Crystal record: MgMoN2 (P-6m2)

This crystal was built from MgMoN2 (P63/mmc) by rearranging the Mg and Mo atoms into a pattern of space group P-6m2.

VASP relaxed the cell in r2SCAN, with PBE PAW potentials (N, Mg, Mo_sv), a 520 eV cutoff, Gaussian smearing of 0.1 eV. A copy was also relaxed with the machine-learned potential PET-OMAD-S.

Computing times, on virtual CPUs of a shared Intel Xeon server
Method | k-points | One run
r2SCAN (VASP) | 13×13×2 | not given
r2SCAN (GPAW) | 13×13×2 | 6.9 min on 8 CPUs
mTASK (VASP) | 13×13×2 | not given
rSCAN (VASP) | 13×13×2 | not given
HSE12 (VASP) | 8×8×1 | not given
HSE06 (VASP) | 8×8×1 | not given
PET-OMAD-S | n/a | under 1 s on 1 CPU
One run is the wall time to compute the 16-atom cell from scratch, at fixed geometry with those k-points, plus any analysis of its bands, orbitals and charges, which differs between methods.

A machine-learned potential finds that this structure, once disturbed, distorts and gains at least 27 meV per atom. The density of states is a broadened average over interpolated bands, and can be 20% or more from the value at the Fermi level itself.

The crystal is hexagonal, P-6m2 (No. 187), with a = 2.909 Å, c = 21.833 Å. Its sites are N 2h (1/3, 2/3, 0.1905), 2h (1/3, 2/3, 0.3088), 2i (2/3, 1/3, 0.0649), 2i (2/3, 1/3, 0.4366); Mg 2g (0, 0, 0.1205), 1c (1/3, 2/3, 0), 1d (1/3, 2/3, 1/2); Mo 2g (0, 0, 0.3781), 2i (2/3, 1/3, 0.2482).

At 0 K, PET-OMAD-S finds it unstable, with imaginary vibration in a supercell of 64 atoms (down to 278i cm⁻¹). In r2SCAN another ordering, of space group P63/mmc, lies 487 meV/atom lower.

Method | Formation energy (eV/atom) | Volume per atom (Å³) | Bulk modulus (GPa) | Density of states within 0.4 eV of E_F (states/eV per atom)
r2SCAN | −0.630 | 10.00 | n/a | 0.37
PET-OMAD-S | −0.610 | 9.90 | 222 | n/a

It has no band gap in r2SCAN, and the states at the Fermi level are mainly Mo d and N p. In GPAW, r2SCAN gives a formation energy of −0.574 eV/atom.

A sample of this composition has been made, with a cell that fits P63/mmc (Wang et al., 2012).